Relaxed structures: WMoSe4

Biaxial strain was applied to WMoSe4 in the (0001) plane. Positive strain is tensile. The atoms and the rest of the lattice relaxed, so that the only stress is the imposed one.

WMoSe4 (P-6m2), +3% biaxial strain in the (0001) plane, relaxed in PBE+D3(BJ) (VASP):
{"group": "P-6m2", "cell": {"a": 3.378, "c": 12.613}, "sites": [["Mo", "1a", 0, 0, 0], ["Se", "2g", 0, 0, 0.3691], ["Se", "2h", "1/3", "2/3", 0.1301], ["W", "1d", "1/3", "2/3", 0.5]]}

WMoSe4 (P-6m2), +4.5% biaxial strain in the (0001) plane, relaxed in PBE+D3(BJ) (VASP):
{"group": "P-6m2", "cell": {"a": 3.427, "c": 12.544}, "sites": [["Mo", "1a", 0, 0, 0], ["Se", "2g", 0, 0, 0.3697], ["Se", "2h", "1/3", "2/3", 0.1296], ["W", "1d", "1/3", "2/3", 0.5]]}

WMoSe4 (P-6m2), +4.5% biaxial strain in the (0001) plane, other dimensions held, relaxed in PBE+D3(BJ) (VASP):
{"group": "P-6m2", "cell": {"a": 3.427, "c": 12.758}, "sites": [["Mo", "1a", 0, 0, 0], ["Se", "2g", 0, 0, 0.3717], ["Se", "2h", "1/3", "2/3", 0.1277], ["W", "1d", "1/3", "2/3", 0.5]]}
